Relaxed structures: Ba5Nb4O15

In Ba5Nb4O15, one Nb atom in 4 (6-fold site) was replaced by Ag or Re. All runs used one cell of 24 atoms, in which the atoms and the lattice relaxed.

Ba5Nb4O15 (P-3m1), relaxed in r2SCAN+rVV10 (our DFT code):
{"group": "P-3m1", "cell": {"a": 5.79, "c": 11.756}, "sites": [["Ba", "1a", 0, 0, 0], ["Ba", "2d", "1/3", "2/3", 0.2089], ["Ba", "2d", "1/3", "2/3", 0.5714], ["Nb", "2c", 0, 0, 0.3178], ["Nb", "2d", "1/3", "2/3", 0.8946], ["O", "3e", 0, 0.5, 0], ["O", "6i", 0.1641, 0.3283, 0.388], ["O", "6i", 0.1692, 0.3384, 0.8075]]}

Ag substituting for Nb (6-fold site) in Ba5Nb4O15 (P-3m1), 1 in 4, relaxed in r2SCAN (our DFT code):
24
Lattice="5.7966 0 0 -2.8983 5.02 0 0 0 11.8174" pbc="T T T"
O 2.898 0.021 0
O 1.467 2.499 0
O 4.329 2.499 0
Nb 2.898 1.673 1.239
O 1.482 0.856 2.264
O 4.314 0.856 2.264
O 2.898 3.308 2.264
Ba 0 3.347 2.454
Nb 0 0 3.756
O 0 1.644 4.573
O -1.474 4.198 4.573
O 1.474 4.198 4.573
Ba 2.898 1.673 5.077
Ba 0 3.347 6.833
O 1.411 0.815 7.227
O 4.385 0.815 7.227
O 2.898 3.391 7.227
Nb 0 0 8.098
Ba 2.898 1.673 9.383
O 0 1.683 9.516
O -1.441 4.179 9.516
O 1.441 4.179 9.516
Ag 0 3.347 10.647
Ba 0 0 11.764

Ag substituting for Nb (6-fold site) in Ba5Nb4O15 (P-3m1), 1 in 4, relaxed in PBEsol (our DFT code):
24
Lattice="5.7496 0 0 -2.8748 4.9793 0 0 0 11.7187" pbc="T T T"
O 2.875 0.022 -0.001
O 1.456 2.479 -0.001
O 4.294 2.479 -0.001
Nb 2.875 1.66 1.22
O 1.461 0.844 2.252
O 4.289 0.844 2.252
O 2.875 3.292 2.252
Ba 0 3.32 2.45
Nb 0 0 3.725
O 0 1.645 4.548
O -1.45 4.157 4.548
O 1.45 4.157 4.548
Ba 2.875 1.66 5.034
Ba 0 3.32 6.764
O 1.41 0.814 7.156
O 4.339 0.814 7.156
O 2.875 3.351 7.156
Nb 0 0 8.04
Ba 2.875 1.66 9.285
O 0 1.658 9.433
O -1.439 4.15 9.433
O 1.439 4.15 9.433
Ag 0 3.32 10.556
Ba 0 0 11.669

Ag substituting for Nb (6-fold site) in Ba5Nb4O15 (P-3m1), 1 in 4, relaxed in SG4 (VASP):
24
Lattice="5.7496 0 0 -2.8748 4.9793 0 0 0 11.717" pbc="T T T"
O 2.875 0.024 0.001
O 1.458 2.478 0.001
O 4.292 2.478 0.001
Nb 2.875 1.66 1.22
O 1.462 0.844 2.253
O 4.288 0.844 2.253
O 2.875 3.291 2.253
Ba 0 3.32 2.448
Nb 0 0 3.723
O 0 1.644 4.546
O -1.451 4.157 4.546
O 1.451 4.157 4.546
Ba 2.875 1.66 5.027
Ba 0 3.32 6.767
O 1.41 0.814 7.155
O 4.34 0.814 7.155
O 2.875 3.351 7.155
Nb 0 0 8.039
Ba 2.875 1.66 9.286
O 0 1.656 9.43
O -1.44 4.151 9.43
O 1.44 4.151 9.43
Ag 0 3.32 10.555
Ba 0 0 11.667

Ag substituting for Nb (6-fold site) in Ba5Nb4O15 (P-3m1), 1 in 4, relaxed in r2SCAN+rVV10 (our DFT code):
24
Lattice="5.7748 0 0 -2.8874 5.0011 0 0 0 11.7481" pbc="T T T"
O 2.887 0.02 0.001
O 1.461 2.49 0.001
O 4.313 2.49 0.001
Nb 2.887 1.667 1.233
O 1.473 0.85 2.26
O 4.302 0.85 2.26
O 2.887 3.3 2.26
Ba 0 3.334 2.443
Nb 0 0 3.744
O 0 1.645 4.559
O -1.462 4.178 4.559
O 1.462 4.178 4.559
Ba 2.887 1.667 5.035
Ba 0 3.334 6.794
O 1.411 0.815 7.173
O 4.363 0.815 7.173
O 2.887 3.371 7.173
Nb 0 0 8.041
Ba 2.887 1.667 9.322
O 0 1.675 9.454
O -1.437 4.163 9.454
O 1.437 4.163 9.454
Ag 0 3.334 10.581
Ba 0 0 11.697

Ag substituting for Nb (6-fold site) in Ba5Nb4O15 (P-3m1), 1 in 4, relaxed in HSE06 (our DFT code):
24
Lattice="5.7781 0 0 -2.8891 5.004 0 0 0 11.8072" pbc="T T T"
Nb 2.889 1.668 1.235
O 1.482 0.856 2.246
O 4.296 0.856 2.246
O 2.889 3.292 2.246
Ba 0 3.336 2.448
Nb 0 0 3.737
O 0 1.632 4.552
O -1.476 4.188 4.552
O 1.476 4.188 4.552
Ba 2.889 1.668 5.086
Ba 0 3.336 6.82
O 1.4 0.809 7.238
O 4.378 0.809 7.238
O 2.889 3.387 7.238
Nb 0 0 8.092
Ba 2.889 1.668 9.385
O 0 1.697 9.53
O -1.42 4.156 9.53
O 1.42 4.156 9.53
Ag 0 3.336 10.645
Ba 0 0 11.754
O 2.889 0.012 11.801
O 1.455 2.496 11.801
O 4.324 2.496 11.801

Re substituting for Nb (6-fold site) in Ba5Nb4O15 (P-3m1), 1 in 4, spin-polarized, relaxed in r2SCAN (our DFT code):
24
Lattice="5.7892 0 0 -2.8946 5.0136 0 0 0 11.7858" pbc="T T T"
Nb 2.895 1.671 1.214
O 1.473 0.851 2.241
O 4.316 0.851 2.241
O 2.895 3.312 2.241
Ba 0 3.342 2.462
Nb 0 0 3.73
O 0 1.643 4.559
O -1.472 4.192 4.559
O 1.472 4.192 4.559
Ba 2.895 1.671 5.073
Ba 0 3.342 6.771
O 1.415 0.817 7.232
O 4.374 0.817 7.232
O 2.895 3.379 7.232
Nb 0 0 8.088
Ba 2.895 1.671 9.329
O 0 1.72 9.537
O -1.405 4.154 9.537
O 1.405 4.154 9.537
Re 0 3.342 10.599
Ba 0 0 11.768
O -1.433 2.515 11.754
O 1.433 2.515 11.754
O 0 4.997 11.754

Re substituting for Nb (6-fold site) in Ba5Nb4O15 (P-3m1), 1 in 4, spin-polarized, relaxed in PBEsol (our DFT code):
24
Lattice="5.7417 0 0 -2.8709 4.9725 0 0 0 11.6928" pbc="T T T"
Nb 2.871 1.657 1.195
O 1.449 0.837 2.228
O 4.292 0.837 2.228
O 2.871 3.299 2.228
Ba 0 3.315 2.467
Nb 0 0 3.698
O 0 1.643 4.536
O -1.448 4.151 4.536
O 1.448 4.151 4.536
Ba 2.871 1.657 5.034
Ba 0 3.315 6.704
O 1.415 0.817 7.166
O 4.327 0.817 7.166
O 2.871 3.339 7.166
Nb 0 0 8.031
Ba 2.871 1.657 9.231
O 0 1.705 9.455
O -1.395 4.12 9.455
O 1.395 4.12 9.455
Re 0 3.315 10.522
Ba 0 0 11.69
O -1.414 2.499 11.657
O 1.414 2.499 11.657
O 0 4.948 11.657

Re substituting for Nb (6-fold site) in Ba5Nb4O15 (P-3m1), 1 in 4, spin-polarized, relaxed in r2SCAN+rVV10 (our DFT code):
24
Lattice="5.7689 0 0 -2.8845 4.9961 0 0 0 11.7204" pbc="T T T"
Nb 2.884 1.665 1.21
O 1.465 0.846 2.236
O 4.304 0.846 2.236
O 2.884 3.305 2.236
Ba 0 3.331 2.453
Nb 0 0 3.72
O 0 1.644 4.545
O -1.461 4.174 4.545
O 1.461 4.174 4.545
Ba 2.884 1.665 5.036
Ba 0 3.331 6.737
O 1.416 0.817 7.18
O 4.353 0.817 7.18
O 2.884 3.361 7.18
Nb 0 0 8.033
Ba 2.884 1.665 9.272
O 0 1.71 9.478
O -1.404 4.141 9.478
O 1.404 4.141 9.478
Re 0 3.331 10.536
Ba 0 0 11.704
O -1.429 2.506 11.689
O 1.429 2.506 11.689
O 0 4.98 11.689
